Relaxed structures: CrPd2Au

One point defect at a time was put into CrPd2Au: Cr vacancy; Au-on-Pd antisite. The perfect cell has 32 atoms. Its lattice was held, and the atoms relaxed.

CrPd2Au (P4/mmm), spin-polarized, relaxed in r2SCAN+rVV10:
{"group": "P4/mmm", "cell": {"a": 3.982, "c": 3.835}, "sites": [["Au", "1c", 0.5, 0.5, 0], ["Cr", "1a", 0, 0, 0], ["Pd", "2e", 0, 0.5, 0.5]]}

A neutral Cr vacancy in CrPd2Au (P4/mmm), 32-atom cell, spin-polarized, relaxed in r2SCAN:
{"group": "I4/mmm", "cell": {"a": 8.01, "c": 15.402}, "sites": [["Au", "8f", 0.25, 0.25, 0.25], ["Au", "8h", 0.2463, 0.2463, 0], ["Cr", "2b", 0, 0, 0.5], ["Cr", "4c", 0, 0.5, 0], ["Cr", "4d", 0, 0.5, 0.25], ["Cr", "4e", 0, 0, 0.2499], ["Pd", "16n", 0, 0.2495, 0.1254], ["Pd", "16n", 0, 0.2504, 0.3756]]}

A neutral Cr vacancy in CrPd2Au (P4/mmm), 32-atom cell, spin-polarized, relaxed in PBEsol:
{"group": "I4/mmm", "cell": {"a": 7.864, "c": 15.34}, "sites": [["Au", "8f", 0.25, 0.25, 0.25], ["Au", "8h", 0.2461, 0.2461, 0], ["Cr", "2b", 0, 0, 0.5], ["Cr", "4c", 0, 0.5, 0], ["Cr", "4d", 0, 0.5, 0.25], ["Cr", "4e", 0, 0, 0.2491], ["Pd", "16n", 0, 0.2501, 0.3757], ["Pd", "16n", 0, 0.2502, 0.1257]]}

A neutral Cr vacancy in CrPd2Au (P4/mmm), 32-atom cell, spin-polarized, relaxed in r2SCAN+rVV10:
{"group": "I4/mmm", "cell": {"a": 7.965, "c": 15.34}, "sites": [["Au", "8f", 0.25, 0.25, 0.25], ["Au", "8h", 0.2461, 0.2461, 0], ["Cr", "2b", 0, 0, 0.5], ["Cr", "4c", 0, 0.5, 0], ["Cr", "4d", 0, 0.5, 0.25], ["Cr", "4e", 0, 0, 0.25], ["Pd", "16n", 0, 0.2492, 0.1253], ["Pd", "16n", 0, 0.2504, 0.3756]]}

A neutral Au-on-Pd antisite in CrPd2Au (P4/mmm), 32-atom cell, spin-polarized, relaxed in r2SCAN:
{"group": "Immm", "cell": {"a": 8.01, "b": 8.01, "c": 15.402}, "sites": [["Au", "2a", 0, 0, 0], ["Au", "8l", 0, 0.2496, 0.3749], ["Au", "8l", 0, 0.2514, 0.1258], ["Cr", "8m", 0.2465, 0.5, 0.3731], ["Cr", "8m", 0.2495, 0, 0.375], ["Pd", "2b", 0, 0.5, 0.5], ["Pd", "2c", 0, 0, 0.5], ["Pd", "2d", 0, 0.5, 0], ["Pd", "4i", 0, 0, 0.2501], ["Pd", "4j", 0, 0.5, 0.2496], ["Pd", "8k", 0.25, 0.25, 0.25], ["Pd", "8n", 0.2491, 0.2495, 0.5]]}

A neutral Au-on-Pd antisite in CrPd2Au (P4/mmm), 32-atom cell, spin-polarized, relaxed in PBEsol:
{"group": "Immm", "cell": {"a": 7.864, "b": 7.864, "c": 15.34}, "sites": [["Au", "2a", 0, 0, 0], ["Au", "8l", 0, 0.2496, 0.3749], ["Au", "8l", 0, 0.2515, 0.1257], ["Cr", "8m", 0.2466, 0.5, 0.3731], ["Cr", "8m", 0.2495, 0, 0.3749], ["Pd", "2b", 0, 0.5, 0.5], ["Pd", "2c", 0, 0, 0.5], ["Pd", "2d", 0, 0.5, 0], ["Pd", "4i", 0, 0, 0.25], ["Pd", "4j", 0, 0.5, 0.2499], ["Pd", "8k", 0.25, 0.25, 0.25], ["Pd", "8n", 0.2491, 0.2492, 0.5]]}

A neutral Au-on-Pd antisite in CrPd2Au (P4/mmm), 32-atom cell, spin-polarized, relaxed in r2SCAN+rVV10:
{"group": "Immm", "cell": {"a": 7.965, "b": 7.965, "c": 15.34}, "sites": [["Au", "2a", 0, 0, 0], ["Au", "8l", 0, 0.2496, 0.3749], ["Au", "8l", 0, 0.2514, 0.1258], ["Cr", "8m", 0.2466, 0.5, 0.3732], ["Cr", "8m", 0.2495, 0, 0.375], ["Pd", "2b", 0, 0.5, 0.5], ["Pd", "2c", 0, 0, 0.5], ["Pd", "2d", 0, 0.5, 0], ["Pd", "4i", 0, 0, 0.2501], ["Pd", "4j", 0, 0.5, 0.2496], ["Pd", "8k", 0.25, 0.25, 0.25], ["Pd", "8n", 0.2491, 0.2494, 0.5]]}
